Sr4Ru2CoNiSi4 (Aem2)

Sr4Ru2CoNiSi4 was derived from Sr2RuCoSi2 (P-4m2) by replacing 50% of the Co by Ni in an ordered pattern, then rearranging the Co and Ru atoms into a pattern of space group Aem2.

How was it computed?
Structure relaxed by r2SCAN in our DFT code. Also run on that structure: the hybrid HSE06 (our DFT code). Relaxed separately: PBEsol (our DFT code) and the machine-learned potential MACE-MPA-0.

Computing times, on virtual CPUs of a shared AMD EPYC server
Method | k-points | One run
r2SCAN (our DFT code) | 4×4×4 | 2.7 min on 2 CPUs
r2SCAN (GPAW) | 4×4×4 | not given
PBEsol (our DFT code) | 4×4×4 | 1.8 min on 2 CPUs
r2SCAN+rVV10 (our DFT code) | 4×4×4 | 1.7 min on 2 CPUs
HSE06 (our DFT code) | 4×4×4 | 2.2 min on 12 CPUs
MACE-MPA-0 | n/a | under 1 s on 1 CPU
One run is the wall time to compute the 24-atom cell from scratch, at fixed geometry with those k-points, plus any analysis of its bands, orbitals and charges, which differs between methods.

The properties listed below are for a state with no moment on Co or Ni. HSE06 tends to make a metal's bands too wide and its moments too large, so a GGA is often nearer to measurement. The density of states is a broadened average over interpolated bands, and can be 20% or more from the value at the Fermi level itself.

What does the calculation predict?
Property | r2SCAN | HSE06 | PBEsol | MACE-MPA-0
Formation energy (eV/atom) | −0.552 | n/a | −0.548 | −0.525
Volume per atom (Å³) | 24.19 | n/a | 22.88 | 23.83
Bulk modulus (GPa) | n/a | n/a | n/a | 33
Density of states within 0.4 eV of E_F (states/eV per atom) | 0.61 | 0.48 | 0.65 | n/a

It has no band gap in r2SCAN. It has none in HSE06 either.

What is known of its stability?
At 0 K, MACE-MPA-0 finds no imaginary vibration at the zone centre. In r2SCAN another ordering, of space group Fmm2, lies 10 meV/atom lower.

Where are the atoms?
Orthorhombic, Aem2 (No. 39), with a = 8.119 Å, b = 8.103 Å, c = 17.652 Å
Si 8d (0.742, 0.001, 0.3140), 4c (0.002, 1/4, 0.1850), 4c (0.505, 1/4, 0.1865)
Ni 4c (0.750, 1/4, 0.2501)
Ru 4c (0.257, 1/4, 0.2498), 4a (0, 0, 0.2517)
Sr 8d (0.748, 0.000, 0.1008), 4c (0.001, 1/4, 0.8994), 4c (0.500, 1/4, 0.3995)
Co 4b (1/2, 0, 0.2486)